Relaxed structures: Ca7Bi3O2

Biaxial strain was applied to Ca7Bi3O2 in the (001) plane. Positive strain is tensile. Indices refer to the conventional cell of the ordered crystal (I4/mmm). The atoms and the rest of the lattice relaxed, so that the only stress is the imposed one.

Ca7Bi3O2 (I4/mmm), relaxed in r2SCAN:
{"group": "I4/mmm", "cell": {"a": 4.731, "c": 27.009}, "sites": [["Bi", "2b", 0, 0, 0.5], ["Bi", "4e", 0, 0, 0.3204], ["Ca", "2a", 0, 0, 0], ["Ca", "4e", 0, 0, 0.2003], ["Ca", "8g", 0, 0.5, 0.0935], ["O", "4e", 0, 0, 0.087]]}

Ca7Bi3O2 (I4/mmm), relaxed in r2SCAN+D3(BJ):
{"group": "I4/mmm", "cell": {"a": 4.713, "c": 26.584}, "sites": [["Bi", "2b", 0, 0, 0.5], ["Bi", "4e", 0, 0, 0.3199], ["Ca", "2a", 0, 0, 0], ["Ca", "4e", 0, 0, 0.1992], ["Ca", "8g", 0, 0.5, 0.0937], ["O", "4e", 0, 0, 0.0884]]}

Ca7Bi3O2 (I4/mmm), relaxed in HSEsol:
{"group": "I4/mmm", "cell": {"a": 4.688, "c": 26.876}, "sites": [["Bi", "2b", 0, 0, 0.5], ["Bi", "4e", 0, 0, 0.3206], ["Ca", "2a", 0, 0, 0], ["Ca", "4e", 0, 0, 0.2006], ["Ca", "8g", 0, 0.5, 0.0933], ["O", "4e", 0, 0, 0.0866]]}

Ca7Bi3O2 (I4/mmm), +0.8% biaxial strain in the (001) plane, relaxed in r2SCAN:
{"group": "I4/mmm", "cell": {"a": 4.769, "c": 26.693}, "sites": [["Bi", "2b", 0, 0, 0.5], ["Bi", "4e", 0, 0, 0.3202], ["Ca", "2a", 0, 0, 0], ["Ca", "4e", 0, 0, 0.1989], ["Ca", "8g", 0, 0.5, 0.0936], ["O", "4e", 0, 0, 0.0883]]}

Ca7Bi3O2 (I4/mmm), +0.8% biaxial strain in the (001) plane, relaxed in PBEsol:
{"group": "I4/mmm", "cell": {"a": 4.737, "c": 26.355}, "sites": [["Bi", "2b", 0, 0, 0.5], ["Bi", "4e", 0, 0, 0.3199], ["Ca", "2a", 0, 0, 0], ["Ca", "4e", 0, 0, 0.1982], ["Ca", "8g", 0, 0.5, 0.0938], ["O", "4e", 0, 0, 0.089]]}

Ca7Bi3O2 (I4/mmm), +0.8% biaxial strain in the (001) plane, relaxed in r2SCAN+D3(BJ):
{"group": "I4/mmm", "cell": {"a": 4.75, "c": 26.281}, "sites": [["Bi", "2b", 0, 0, 0.5], ["Bi", "4e", 0, 0, 0.3198], ["Ca", "2a", 0, 0, 0], ["Ca", "4e", 0, 0, 0.1979], ["Ca", "8g", 0, 0.5, 0.0938], ["O", "4e", 0, 0, 0.0896]]}

Ca7Bi3O2 (I4/mmm), +0.8% biaxial strain in the (001) plane, relaxed in HSEsol:
{"group": "I4/mmm", "cell": {"a": 4.726, "c": 26.562}, "sites": [["Bi", "2b", 0, 0, 0.5], ["Bi", "4e", 0, 0, 0.3204], ["Ca", "2a", 0, 0, 0], ["Ca", "4e", 0, 0, 0.1993], ["Ca", "8g", 0, 0.5, 0.0935], ["O", "4e", 0, 0, 0.0878]]}

Ca7Bi3O2 (I4/mmm), +0.8% biaxial strain in the (001) plane, relaxed in HSE06:
{"group": "I4/mmm", "cell": {"a": 4.767, "c": 27.052}, "sites": [["Bi", "2b", 0, 0, 0.5], ["Bi", "4e", 0, 0, 0.3207], ["Ca", "2a", 0, 0, 0], ["Ca", "4e", 0, 0, 0.2005], ["Ca", "8g", 0, 0.5, 0.0934], ["O", "4e", 0, 0, 0.0867]]}

Ca7Bi3O2 (I4/mmm), +1.6% biaxial strain in the (001) plane, relaxed in r2SCAN:
{"group": "I4/mmm", "cell": {"a": 4.806, "c": 26.37}, "sites": [["Bi", "2b", 0, 0, 0.5], ["Bi", "4e", 0, 0, 0.3201], ["Ca", "2a", 0, 0, 0], ["Ca", "4e", 0, 0, 0.1975], ["Ca", "8g", 0, 0.5, 0.0937], ["O", "4e", 0, 0, 0.0896]]}

Ca7Bi3O2 (I4/mmm), +1.6% biaxial strain in the (001) plane, relaxed in PBEsol:
{"group": "I4/mmm", "cell": {"a": 4.775, "c": 26.033}, "sites": [["Bi", "2b", 0, 0, 0.5], ["Bi", "4e", 0, 0, 0.3198], ["Ca", "2a", 0, 0, 0], ["Ca", "4e", 0, 0, 0.1968], ["Ca", "8g", 0, 0.5, 0.094], ["O", "4e", 0, 0, 0.0903]]}

Ca7Bi3O2 (I4/mmm), +1.6% biaxial strain in the (001) plane, relaxed in r2SCAN+D3(BJ):
{"group": "I4/mmm", "cell": {"a": 4.788, "c": 26.001}, "sites": [["Bi", "2b", 0, 0, 0.5], ["Bi", "4e", 0, 0, 0.3197], ["Ca", "2a", 0, 0, 0], ["Ca", "4e", 0, 0, 0.1967], ["Ca", "8g", 0, 0.5, 0.0939], ["O", "4e", 0, 0, 0.0907]]}

Ca7Bi3O2 (I4/mmm), +1.6% biaxial strain in the (001) plane, relaxed in HSEsol:
{"group": "I4/mmm", "cell": {"a": 4.764, "c": 26.235}, "sites": [["Bi", "2b", 0, 0, 0.5], ["Bi", "4e", 0, 0, 0.3202], ["Ca", "2a", 0, 0, 0], ["Ca", "4e", 0, 0, 0.1979], ["Ca", "8g", 0, 0.5, 0.0936], ["O", "4e", 0, 0, 0.0892]]}

Ca7Bi3O2 (I4/mmm), +1.6% biaxial strain in the (001) plane, relaxed in HSE06:
{"group": "I4/mmm", "cell": {"a": 4.804, "c": 26.702}, "sites": [["Bi", "2b", 0, 0, 0.5], ["Bi", "4e", 0, 0, 0.3205], ["Ca", "2a", 0, 0, 0], ["Ca", "4e", 0, 0, 0.199], ["Ca", "8g", 0, 0.5, 0.0935], ["O", "4e", 0, 0, 0.0881]]}

Ca7Bi3O2 (I4/mmm), +2.4% biaxial strain in the (001) plane, relaxed in r2SCAN:
{"group": "I4/mmm", "cell": {"a": 4.844, "c": 26.075}, "sites": [["Bi", "2b", 0, 0, 0.5], ["Bi", "4e", 0, 0, 0.32], ["Ca", "2a", 0, 0, 0], ["Ca", "4e", 0, 0, 0.1963], ["Ca", "8g", 0, 0.5, 0.0938], ["O", "4e", 0, 0, 0.0908]]}

Ca7Bi3O2 (I4/mmm), +2.4% biaxial strain in the (001) plane, relaxed in PBEsol:
{"group": "I4/mmm", "cell": {"a": 4.812, "c": 25.764}, "sites": [["Bi", "2b", 0, 0, 0.5], ["Bi", "4e", 0, 0, 0.3197], ["Ca", "2a", 0, 0, 0], ["Ca", "4e", 0, 0, 0.1956], ["Ca", "8g", 0, 0.5, 0.094], ["O", "4e", 0, 0, 0.0914]]}

Ca7Bi3O2 (I4/mmm), +2.4% biaxial strain in the (001) plane, relaxed in r2SCAN+D3(BJ):
{"group": "I4/mmm", "cell": {"a": 4.826, "c": 25.765}, "sites": [["Bi", "2b", 0, 0, 0.5], ["Bi", "4e", 0, 0, 0.3198], ["Ca", "2a", 0, 0, 0], ["Ca", "4e", 0, 0, 0.1958], ["Ca", "8g", 0, 0.5, 0.0939], ["O", "4e", 0, 0, 0.0917]]}

Ca7Bi3O2 (I4/mmm), +2.4% biaxial strain in the (001) plane, relaxed in HSEsol:
{"group": "I4/mmm", "cell": {"a": 4.801, "c": 25.953}, "sites": [["Bi", "2b", 0, 0, 0.5], ["Bi", "4e", 0, 0, 0.3202], ["Ca", "2a", 0, 0, 0], ["Ca", "4e", 0, 0, 0.1968], ["Ca", "8g", 0, 0.5, 0.0938], ["O", "4e", 0, 0, 0.0903]]}

Ca7Bi3O2 (I4/mmm), +2.4% biaxial strain in the (001) plane, relaxed in HSE06:
{"group": "I4/mmm", "cell": {"a": 4.842, "c": 26.372}, "sites": [["Bi", "2b", 0, 0, 0.5], ["Bi", "4e", 0, 0, 0.3203], ["Ca", "2a", 0, 0, 0], ["Ca", "4e", 0, 0, 0.1977], ["Ca", "8g", 0, 0.5, 0.0937], ["O", "4e", 0, 0, 0.0894]]}

Ca7Bi3O2 (I4/mmm), +2.4% biaxial strain in the (001) plane, other dimensions held, relaxed in r2SCAN:
{"group": "I4/mmm", "cell": {"a": 4.844, "c": 27.012}, "sites": [["Bi", "2b", 0, 0, 0.5], ["Bi", "4e", 0, 0, 0.321], ["Ca", "2a", 0, 0, 0], ["Ca", "4e", 0, 0, 0.1992], ["Ca", "8g", 0, 0.5, 0.0932], ["O", "4e", 0, 0, 0.0874]]}

Ca7Bi3O2 (I4/mmm), +2.4% biaxial strain in the (001) plane, other dimensions held, relaxed in PBEsol:
{"group": "I4/mmm", "cell": {"a": 4.812, "c": 26.68}, "sites": [["Bi", "2b", 0, 0, 0.5], ["Bi", "4e", 0, 0, 0.3207], ["Ca", "2a", 0, 0, 0], ["Ca", "4e", 0, 0, 0.1986], ["Ca", "8g", 0, 0.5, 0.0935], ["O", "4e", 0, 0, 0.088]]}

Ca7Bi3O2 (I4/mmm), +2.4% biaxial strain in the (001) plane, other dimensions held, relaxed in r2SCAN+D3(BJ):
{"group": "I4/mmm", "cell": {"a": 4.826, "c": 26.588}, "sites": [["Bi", "2b", 0, 0, 0.5], ["Bi", "4e", 0, 0, 0.3205], ["Ca", "2a", 0, 0, 0], ["Ca", "4e", 0, 0, 0.198], ["Ca", "8g", 0, 0.5, 0.0935], ["O", "4e", 0, 0, 0.0888]]}

Ca7Bi3O2 (I4/mmm), +2.4% biaxial strain in the (001) plane, other dimensions held, relaxed in HSEsol:
{"group": "I4/mmm", "cell": {"a": 4.801, "c": 26.863}, "sites": [["Bi", "2b", 0, 0, 0.5], ["Bi", "4e", 0, 0, 0.3212], ["Ca", "2a", 0, 0, 0], ["Ca", "4e", 0, 0, 0.1996], ["Ca", "8g", 0, 0.5, 0.0931], ["O", "4e", 0, 0, 0.0869]]}

Ca7Bi3O2 (I4/mmm), +2.4% biaxial strain in the (001) plane, other dimensions held, relaxed in HSE06:
{"group": "I4/mmm", "cell": {"a": 4.842, "c": 27.338}, "sites": [["Bi", "2b", 0, 0, 0.5], ["Bi", "4e", 0, 0, 0.3214], ["Ca", "2a", 0, 0, 0], ["Ca", "4e", 0, 0, 0.2008], ["Ca", "8g", 0, 0.5, 0.093], ["O", "4e", 0, 0, 0.0858]]}
